Crystal record: Ca3PdAl3Ge2 (P-62m)

The starting structure is a calculated one from the Open Quantum Materials Database.

How was it computed?
Our DFT code relaxed the cell in r2SCAN, with our DFT code's soft PAW datasets, plane waves to 500 eV, Gaussian smearing of 0.1 eV. A copy was also relaxed with PBEsol (our DFT code) and the machine-learned potential MACE-MPA-0.

Computing times, on virtual CPUs of a shared Intel Xeon server
Method | k-points | One run
r2SCAN (our DFT code) | 5×5×7 | 81 s on 1 CPU
PBEsol (our DFT code) | 5×5×7 | 51 s on 1 CPU
HLE17 (VASP) | 5×5×7 | not given
r2SCAN+SOC (our DFT code) | 5×5×7 | 2.8 min on 1 CPU
HSE06 (our DFT code) | 5×5×7 | 2.8 min on 4 CPUs
MACE-MPA-0 | n/a | under 1 s on 1 CPU
One run is the wall time to compute the 9-atom cell from scratch, at fixed geometry with those k-points, plus any analysis of its bands, orbitals and charges, which differs between methods.

The resistivity is only the part that phonons cause in a perfect, ordered crystal, by the Boltzmann equation with harmonic phonons and no thermal expansion. In tests, half of 74 compounds measured 1.1 to 2 times r2SCAN's value, or 1.2 to 2.1 times PBEsol's, in part from their defects. A quarter measured more, carbides often several times as much, and a few about a third less than was computed. The mean over directions is the inverse of the mean conductivity, and is near a polycrystal's value.

Where are the atoms?
Hexagonal, P-62m (No. 189), with a = 6.964 Å, c = 4.370 Å
Al 3g (0, 0.7679, 1/2)
Ca 3f (0, 0.4245, 0)
Ge 2d (1/3, 2/3, 1/2)
Pd 1a (0, 0, 0)

What does the calculation predict?
Method | Formation energy (eV/atom) | Volume per atom (Å³) | Resistivity from phonons at 300 K (mean over directions), in μΩ cm | Bulk modulus (GPa)
r2SCAN | −0.705 | 20.40 | 34.2 | n/a
PBEsol | −0.677 | 19.95 | 31.1 | 71
MACE-MPA-0 | −0.641 | 20.79 | n/a | 64

It has no band gap in r2SCAN. It has none in HSE06 either.

What is known of its stability?
At 0 K, r2SCAN finds no imaginary vibration in a supercell of 108 atoms.